Relaxed structures: AlSb

In AlSb, one Sb atom in 16 was replaced by P, As or Sn. All runs used one cell of 32 atoms, in which the atoms and the lattice relaxed.

P substituting for Sb in AlSb (F-43m), 1 in 16, relaxed in PBEsol:
{"group": "I-43m", "cell": {"a": 12.221}, "sites": [["Al", "8c", 0.1146, 0.1146, 0.1146], ["Al", "24g", 0.1252, 0.3734, 0.3734], ["P", "2a", 0, 0, 0], ["Sb", "6b", 0, 0, 0.5], ["Sb", "24g", 0.0005, 0.2467, 0.2467]]}

As substituting for Sb in AlSb (F-43m), 1 in 16, relaxed in PBEsol:
{"group": "I-43m", "cell": {"a": 12.251}, "sites": [["Al", "8c", 0.1179, 0.1179, 0.1179], ["Al", "24g", 0.1251, 0.3739, 0.3739], ["As", "2a", 0, 0, 0], ["Sb", "6b", 0, 0, 0.5], ["Sb", "24g", 0.0003, 0.2478, 0.2478]]}

Sn substituting for Sb in AlSb (F-43m), 1 in 16, relaxed in PBEsol:
{"group": "I-43m", "cell": {"a": 12.316}, "sites": [["Al", "8c", 0.1237, 0.1237, 0.1237], ["Al", "24g", 0.1247, 0.1247, 0.6256], ["Sb", "6b", 0, 0, 0.5], ["Sb", "24g", 0.0008, 0.2503, 0.2503], ["Sn", "2a", 0, 0, 0]]}
